Relaxed structures: LuS

In LuS, one Lu atom in 16 was replaced by Ti, Y or Zr. All runs used one cell of 32 atoms, in which the atoms and the lattice relaxed.

Ti substituting for Lu in LuS (Fm-3m), 1 in 16, spin-polarized, relaxed in PBEsol:
{"group": "Im-3m", "cell": {"a": 10.576}, "sites": [["Lu", "6b", 0, 0, 0.5], ["Lu", "24h", 0, 0.2493, 0.2493], ["S", "8c", 0.25, 0.25, 0.25], ["S", "12d", 0, 0.25, 0.5], ["S", "12e", 0, 0, 0.2442], ["Ti", "2a", 0, 0, 0]]}

Ti substituting for Lu in LuS (Fm-3m), 1 in 16, spin-polarized, relaxed in r2SCAN (doubtful):
{"group": "Im-3m", "cell": {"a": 10.7}, "sites": [["Lu", "6b", 0, 0, 0.5], ["Lu", "24h", 0, 0.2513, 0.2513], ["S", "8c", 0.25, 0.25, 0.25], ["S", "12d", 0, 0.25, 0.5], ["S", "12e", 0, 0, 0.2459], ["Ti", "2a", 0, 0, 0]]}

Y substituting for Lu in LuS (Fm-3m), 1 in 16, relaxed in PBEsol:
{"group": "Im-3m", "cell": {"a": 10.635}, "sites": [["Lu", "6b", 0, 0, 0.5], ["Lu", "24h", 0, 0.2497, 0.2497], ["S", "8c", 0.25, 0.25, 0.25], ["S", "12d", 0, 0.25, 0.5], ["S", "12e", 0, 0, 0.2533], ["Y", "2a", 0, 0, 0]]}

Y substituting for Lu in LuS (Fm-3m), 1 in 16, relaxed in r2SCAN:
{"group": "Im-3m", "cell": {"a": 10.744}, "sites": [["Lu", "6b", 0, 0, 0.5], ["Lu", "24h", 0, 0.2493, 0.2493], ["S", "8c", 0.25, 0.25, 0.25], ["S", "12d", 0, 0.25, 0.5], ["S", "12e", 0, 0, 0.2537], ["Y", "2a", 0, 0, 0]]}

Zr substituting for Lu in LuS (Fm-3m), 1 in 16, relaxed in PBEsol:
{"group": "Im-3m", "cell": {"a": 10.598}, "sites": [["Lu", "6b", 0, 0, 0.5], ["Lu", "24h", 0, 0.2482, 0.2482], ["S", "8c", 0.25, 0.25, 0.25], ["S", "12d", 0, 0.25, 0.5], ["S", "12e", 0, 0, 0.2498], ["Zr", "2a", 0, 0, 0]]}

Zr substituting for Lu in LuS (Fm-3m), 1 in 16, relaxed in r2SCAN:
{"group": "Im-3m", "cell": {"a": 10.709}, "sites": [["Lu", "6b", 0, 0, 0.5], ["Lu", "24h", 0, 0.2477, 0.2477], ["S", "8c", 0.25, 0.25, 0.25], ["S", "12d", 0, 0.25, 0.5], ["S", "12e", 0, 0, 0.2506], ["Zr", "2a", 0, 0, 0]]}
